Relaxed structures: WRu2Ir

In WRu2Ir, every Ir atom was replaced by Cu or Ag. Each began in the structure of WRu2Ir, and the atoms and the lattice relaxed within its symmetry.

WRu2Ir (Ama2), relaxed in PBEsol (our DFT code):
{"group": "Ama2", "cell": {"a": 4.34, "b": 9.46, "c": 5.451}, "sites": [["Ir", "4b", 0.25, 0.4165, 0.2463], ["Ru", "4b", 0.25, 0.1662, 0.4978], ["Ru", "4b", 0.25, 0.4161, 0.7495], ["W", "4b", 0.25, 0.1674, 0.0001]]}

WRu2Ir (Ama2), relaxed in OFR2 (VASP):
{"group": "Ama2", "cell": {"a": 4.347, "b": 9.48, "c": 5.461}, "sites": [["Ir", "4b", 0.25, 0.4165, 0.2464], ["Ru", "4b", 0.25, 0.1663, 0.4978], ["Ru", "4b", 0.25, 0.416, 0.7494], ["W", "4b", 0.25, 0.1675, 0]]}

WRu2Ir (Ama2), relaxed in r2SCAN+SOC (our DFT code):
{"group": "Ama2", "cell": {"a": 4.353, "b": 9.504, "c": 5.474}, "sites": [["Ir", "4b", 0.25, 0.4165, 0.2467], ["Ru", "4b", 0.25, 0.1667, 0.4979], ["Ru", "4b", 0.25, 0.4159, 0.7488], ["W", "4b", 0.25, 0.1674, 0.0001]]}

WRu2Ir (Ama2), relaxed in HSE06 (our DFT code):
{"group": "Ama2", "cell": {"a": 4.33, "b": 9.462, "c": 5.446}, "sites": [["Ir", "4b", 0.25, 0.4164, 0.2471], ["Ru", "4b", 0.25, 0.167, 0.4981], ["Ru", "4b", 0.25, 0.4155, 0.7479], ["W", "4b", 0.25, 0.1674, 0.0006]]}

WRu2Cu (Ama2), relaxed in PBEsol (our DFT code):
{"group": "Ama2", "cell": {"a": 4.343, "b": 9.414, "c": 5.254}, "sites": [["Cu", "4b", 0.25, 0.4189, 0.2468], ["Ru", "4b", 0.25, 0.1662, 0.5074], ["Ru", "4b", 0.25, 0.4204, 0.7474], ["W", "4b", 0.25, 0.1686, 0.992]]}

WRu2Cu (Ama2), relaxed in r2SCAN+SOC (our DFT code):
{"group": "Ama2", "cell": {"a": 4.356, "b": 9.467, "c": 5.274}, "sites": [["Cu", "4b", 0.25, 0.4196, 0.2466], ["Ru", "4b", 0.25, 0.1667, 0.5085], ["Ru", "4b", 0.25, 0.4207, 0.747], ["W", "4b", 0.25, 0.1691, 0.9915]]}

WRu2Cu (Ama2), relaxed in HSE06 (our DFT code):
{"group": "Ama2", "cell": {"a": 4.348, "b": 9.457, "c": 5.24}, "sites": [["Cu", "4b", 0.25, 0.4194, 0.2461], ["Ru", "4b", 0.25, 0.1677, 0.51], ["Ru", "4b", 0.25, 0.4215, 0.747], ["W", "4b", 0.25, 0.1696, 0.9905]]}

WRu2Ag (Ama2), relaxed in PBEsol (our DFT code):
{"group": "Ama2", "cell": {"a": 4.424, "b": 9.621, "c": 5.439}, "sites": [["Ag", "4b", 0.25, 0.4196, 0.2463], ["Ru", "4b", 0.25, 0.1724, 0.4933], ["Ru", "4b", 0.25, 0.4194, 0.7463], ["W", "4b", 0.25, 0.1702, 0.0078]]}

WRu2Ag (Ama2), relaxed in OFR2 (VASP):
{"group": "Ama2", "cell": {"a": 4.43, "b": 9.643, "c": 5.446}, "sites": [["Ag", "4b", 0.25, 0.4202, 0.246], ["Ru", "4b", 0.25, 0.1729, 0.4938], ["Ru", "4b", 0.25, 0.4197, 0.746], ["W", "4b", 0.25, 0.1706, 0.0078]]}

WRu2Ag (Ama2), relaxed in r2SCAN+SOC (our DFT code):
{"group": "Ama2", "cell": {"a": 4.44, "b": 9.687, "c": 5.471}, "sites": [["Ag", "4b", 0.25, 0.4207, 0.2455], ["Ru", "4b", 0.25, 0.1737, 0.4929], ["Ru", "4b", 0.25, 0.4195, 0.7453], ["W", "4b", 0.25, 0.1705, 0.0099]]}

WRu2Ag (Ama2), relaxed in HSE06 (our DFT code):
{"group": "Ama2", "cell": {"a": 4.424, "b": 9.647, "c": 5.45}, "sites": [["Ag", "4b", 0.25, 0.4206, 0.2449], ["Ru", "4b", 0.25, 0.1746, 0.4912], ["Ru", "4b", 0.25, 0.4199, 0.7446], ["W", "4b", 0.25, 0.17, 0.013]]}

WRu2Ag (Ama2), held on the lattice of WRu2Ir, relaxed in r2SCAN (our DFT code):
{"group": "Ama2", "cell": {"a": 4.354, "b": 9.501, "c": 5.474}, "sites": [["Ag", "4b", 0.25, 0.4198, 0.2462], ["Ru", "4b", 0.25, 0.1718, 0.4931], ["Ru", "4b", 0.25, 0.4186, 0.7459], ["W", "4b", 0.25, 0.17, 0.0084]]}

WRu2Ag (Ama2), held on the lattice of WRu2Ir, relaxed in PBEsol (our DFT code):
{"group": "Ama2", "cell": {"a": 4.34, "b": 9.461, "c": 5.451}, "sites": [["Ag", "4b", 0.25, 0.419, 0.2467], ["Ru", "4b", 0.25, 0.1709, 0.4932], ["Ru", "4b", 0.25, 0.4184, 0.7466], ["W", "4b", 0.25, 0.1697, 0.0071]]}

WRu2Ag (Ama2), held on the lattice of WRu2Ir, relaxed in r2SCAN+SOC (our DFT code):
{"group": "Ama2", "cell": {"a": 4.353, "b": 9.504, "c": 5.474}, "sites": [["Ag", "4b", 0.25, 0.4199, 0.2463], ["Ru", "4b", 0.25, 0.1718, 0.4931], ["Ru", "4b", 0.25, 0.4185, 0.746], ["W", "4b", 0.25, 0.1701, 0.0082]]}

WRu2Ag (Ama2), held on the lattice of WRu2Ir, relaxed in HSE06 (our DFT code):
{"group": "Ama2", "cell": {"a": 4.33, "b": 9.461, "c": 5.446}, "sites": [["Ag", "4b", 0.25, 0.4197, 0.2461], ["Ru", "4b", 0.25, 0.1723, 0.492], ["Ru", "4b", 0.25, 0.4188, 0.7457], ["W", "4b", 0.25, 0.1701, 0.0097]]}
